Relaxed structures: AgCoO2

Films of AgCoO2 with (11-20) faces were cut to different thicknesses. Each has the bulk's composition, and bare surfaces. Indices refer to the conventional cell of the ordered crystal (P63/mmc). The in-plane lattice was held at the bulk's, and all atoms relaxed.

The (11-20) surface of AgCoO2 (P63/mmc), 4.3 Å film, relaxed in PBEsol:
24
Lattice="12.2426 0 0 0 4.9238 0 0 0 15.8427" pbc="T T F"
Ag 3.061 0.923 6.54
Ag 9.182 4.001 6.54
O 0.972 0.947 6.553
O 5.149 0.947 6.553
O 7.093 3.977 6.553
O 11.271 3.977 6.553
Co 0 2.462 6.658
Co 6.121 2.462 6.658
Co 0 0 7.921
Co 6.121 0 7.921
O 7.104 1.54 7.921
O 11.26 1.54 7.921
Ag 9.182 1.567 7.921
O 0.983 3.384 7.921
Ag 3.061 3.357 7.921
O 5.139 3.384 7.921
Co 0 2.462 9.185
Co 6.121 2.462 9.185
O 0.972 0.947 9.29
Ag 3.061 0.923 9.302
O 5.149 0.947 9.29
O 7.093 3.977 9.29
Ag 9.182 4.001 9.302
O 11.271 3.977 9.29

The (11-20) surface of AgCoO2 (P63/mmc), 5.7 Å film, relaxed in PBEsol:
32
Lattice="12.2426 0 0 0 4.9238 0 0 0 17.2641" pbc="T T F"
O 0.979 0.931 6.539
O 5.142 0.931 6.539
O 7.1 3.992 6.539
O 11.264 3.992 6.539
Ag 3.061 0.898 6.577
Ag 9.182 4.026 6.577
Co 0 2.462 6.652
Co 6.121 2.462 6.652
Co 0 0 7.863
Co 6.121 0 7.863
O 7.066 1.593 7.932
Ag 9.182 1.586 7.892
O 11.298 1.593 7.932
O 0.944 3.33 7.932
Ag 3.061 3.338 7.892
O 5.177 3.33 7.932
O 0.944 0.868 9.332
O 5.177 0.868 9.332
O 7.066 4.055 9.332
O 11.298 4.055 9.332
Ag 3.061 0.876 9.372
Co 0 2.462 9.401
Co 6.121 2.462 9.401
Ag 9.182 4.048 9.372
Co 0 0 10.612
Co 6.121 0 10.612
O 7.1 1.53 10.725
O 11.264 1.53 10.725
Ag 9.182 1.564 10.687
O 0.979 3.393 10.725
Ag 3.061 3.36 10.687
O 5.142 3.393 10.725

The (11-20) surface of AgCoO2 (P63/mmc), 7.1 Å film, relaxed in PBEsol:
40
Lattice="12.2426 0 0 0 4.9238 0 0 0 18.6855" pbc="T T F"
Ag 3.061 0.9 6.547
Ag 9.182 4.024 6.547
O 0.984 0.936 6.552
O 5.137 0.936 6.552
Co 0 2.462 6.638
Co 6.121 2.462 6.638
O 7.105 3.988 6.552
O 11.259 3.988 6.552
Co 0 0 7.88
Co 6.121 0 7.88
O 7.069 1.596 7.938
Ag 9.182 1.596 7.915
O 11.295 1.596 7.938
O 0.948 3.327 7.938
Ag 3.061 3.327 7.915
O 5.173 3.327 7.938
O 0.932 0.821 9.343
O 5.189 0.821 9.343
Ag 3.061 0.858 9.343
Co 0 2.462 9.343
Co 6.121 2.462 9.343
O 7.054 4.103 9.343
Ag 9.182 4.066 9.343
O 11.31 4.103 9.343
O 7.069 1.596 10.747
O 11.295 1.596 10.747
O 0.948 3.327 10.747
O 5.173 3.327 10.747
Co 0 0 10.805
Co 6.121 0 10.805
Ag 9.182 1.596 10.771
Ag 3.061 3.327 10.771
Co 0 2.462 12.048
Co 6.121 2.462 12.048
O 0.984 0.936 12.134
Ag 3.061 0.9 12.138
O 5.137 0.936 12.134
O 7.105 3.988 12.134
Ag 9.182 4.024 12.138
O 11.259 3.988 12.134
